Crystal record: MnFe3PdCo5 (Pmm2)

MnFe3PdCo5 was derived from Fe4PdNi5 (Pmmm) by replacing 25% of the Fe by Mn in an ordered pattern, then replacing Ni by Co.

The geometry is from PBEsol (our DFT code, 420 eV cutoff) under symmetry constraints.

Computing times, on virtual CPUs of a shared AMD EPYC server
Method | k-points | One run
PBEsol (our DFT code) | 12×9×2 | 2.9 min on 1 CPU
One run is the wall time to compute the 10-atom cell from scratch, at fixed geometry with those k-points, plus any analysis of its bands, orbitals and charges, which differs between methods.

Bulk MnFe3PdCo5 was computed with parallel spins. At its relaxed geometry under PBEsol, the lower of two antiparallel starts ends within 15 meV per magnetic atom, so the true order is left open.

The crystal is orthorhombic (Pmm2). Its primitive cell in POSCAR format:
MnFe3PdCo5
1.0
2.5213 0 0
0 3.4201 0
0 0 12.7865
Mn Fe Co Pd
1 3 5 1
Direct
0 0 0.097
0 0 0.9061
0 0 0.2904
0 0 0.7064
0.5 0.5 0.0037
0.5 0.5 0.1927
0.5 0.5 0.8068
0.5 0.5 0.3848
0.5 0.5 0.6132
0 0 0.4988

Property | PBEsol

PBEsol in the program Quantum ESPRESSO has no result, as it failed a test of convergence. BEEF-vdW in the program VASP has no result, as it relaxes the crystal to another structure.

At 0 K, PBEsol finds no imaginary vibration at the zone centre. In PBEsol it is unstable against its elements.